Relaxed structures: ScAlN2

In ScAlN2, one N atom in 18 (next to 3 Al and 1 Sc) was replaced by C, O or S. All runs used one cell of 36 atoms, in which the atoms and the lattice relaxed.

C substituting for N (next to 3 Al and 1 Sc) in ScAlN2 (P3m1), 1 in 18, spin-polarized, relaxed in PBE (VASP):
{"group": "R3m", "cell": {"a": 10.082, "c": 15.534}, "sites": [["Al", "9b", 0.2177, 0.4354, 0.9438], ["Al", "9b", 0.222, 0.111, 0.6108], ["Al", "9b", 0.2221, 0.111, 0.945], ["C", "3a", 0, 0, 0.2513], ["N", "3a", 0, 0, 0.5789], ["N", "3a", 0, 0, 0.9132], ["N", "9b", 0.2218, 0.1109, 0.067], ["N", "9b", 0.2219, 0.4437, 0.0663], ["N", "9b", 0.2219, 0.111, 0.7325], ["N", "18c", 0.0036, 0.3341, 0.5796], ["Sc", "3a", 0, 0, 0.1085], ["Sc", "3a", 0, 0, 0.4393], ["Sc", "3a", 0, 0, 0.7735], ["Sc", "18c", 0, 0.3327, 0.7736]]}

O substituting for N (next to 3 Al and 1 Sc) in ScAlN2 (P3m1), 1 in 18, spin-polarized, relaxed in PBE (VASP):
{"group": "R3m", "cell": {"a": 9.988, "c": 15.806}, "sites": [["Al", "9b", 0.2178, 0.4357, 0.6126], ["Al", "9b", 0.222, 0.111, 0.6116], ["Al", "9b", 0.2221, 0.4442, 0.9466], ["N", "3a", 0, 0, 0.2479], ["N", "3a", 0, 0, 0.5795], ["N", "9b", 0.2186, 0.1093, 0.0634], ["N", "9b", 0.2217, 0.4434, 0.0661], ["N", "9b", 0.2221, 0.111, 0.7313], ["N", "18c", 0.0002, 0.3329, 0.9127], ["O", "3a", 0, 0, 0.9126], ["Sc", "3a", 0, 0, 0.1107], ["Sc", "3a", 0, 0, 0.441], ["Sc", "3a", 0, 0, 0.7724], ["Sc", "18c", 0.0001, 0.3345, 0.4408]]}

S substituting for N (next to 3 Al and 1 Sc) in ScAlN2 (P3m1), 1 in 18, spin-polarized, relaxed in PBE (VASP):
{"group": "R3m", "cell": {"a": 10.098, "c": 15.936}, "sites": [["Al", "9b", 0.2057, 0.4114, 0.9504], ["Al", "9b", 0.2174, 0.4348, 0.6114], ["Al", "9b", 0.2199, 0.11, 0.614], ["N", "3a", 0, 0, 0.5782], ["N", "3a", 0, 0, 0.9221], ["N", "9b", 0.2175, 0.435, 0.7297], ["N", "9b", 0.2204, 0.4409, 0.0669], ["N", "9b", 0.2206, 0.1103, 0.733], ["N", "18c", 0.0005, 0.337, 0.2466], ["S", "3a", 0, 0, 0.2363], ["Sc", "3a", 0, 0, 0.0732], ["Sc", "3a", 0, 0, 0.4397], ["Sc", "3a", 0, 0, 0.7787], ["Sc", "18c", 0.0007, 0.3317, 0.776]]}
